Computed properties of Re3Sn (Pm-3n)

Re3Sn was built from Mo3Sn (Pm-3n) by replacing Mo by Re.

The geometry is from r2SCAN (our DFT code, 500 eV cutoff) under symmetry constraints. Values from the hybrid HSE06 (our DFT code), the machine-learned potential PET-OMAD-S and LAK (VASP) follow a separate relaxation.

Computing times, on virtual CPUs of a shared AMD EPYC server
Method | k-points | One run
r2SCAN (our DFT code) | 7×7×7 | 22 s on 1 CPU
LAK (VASP) | 7×7×7 | not given
r2SCAN-L (VASP) | 7×7×7 | not given
HSE06 (our DFT code) | 6×6×6 | 42 s on 4 CPUs
HSE12 (our DFT code) | 6×6×6 | 43 s on 4 CPUs
PET-OMAD-S | n/a | under 1 s on 1 CPU
One run is the wall time to compute the 8-atom cell from scratch, at fixed geometry with those k-points, plus any analysis of its bands, orbitals and charges, which differs between methods.

A machine-learned potential finds that this structure, once disturbed, distorts and gains at least 221 meV per atom. HSE06 tends to make a metal's bands too wide and its moments too large, so a GGA is often nearer to measurement. The density of states is a broadened average over interpolated bands, and can be 20% or more from the value at the Fermi level itself.

The crystal is cubic (Pm-3n). Its primitive cell in JSON:
{"lattice_angstrom": [[5.0395, 0.0, 0.0], [0.0, 5.0395, 0.0], [0.0, 0.0, 5.0395]], "species": ["Re", "Re", "Re", "Re", "Re", "Re", "Sn", "Sn"], "fractional": [[0.25, 0.0, 0.5], [0.75, 0.0, 0.5], [0.5, 0.75, 0.0], [0.5, 0.25, 0.0], [0.0, 0.5, 0.75], [0.0, 0.5, 0.25], [0.0, 0.0, 0.0], [0.5, 0.5, 0.5]]}

Property | r2SCAN | HSE06 | PET-OMAD-S | LAK
Formation energy (eV/atom) | 0.694 | 0.690 | 0.617 | 0.706
Volume per atom (Å³) | 16.00 | 15.86 | 15.76 | 16.41
Density of states at E_F (states/eV per atom) | 0.98 | 0.85 | n/a | 1.01

It has no band gap in r2SCAN, and the states at the Fermi level are mainly Re d. It has none in HSE06 or HSE12 either.

At 0 K, PBEsol in our DFT code finds it unstable against strain. In r2SCAN it is unstable against its elements.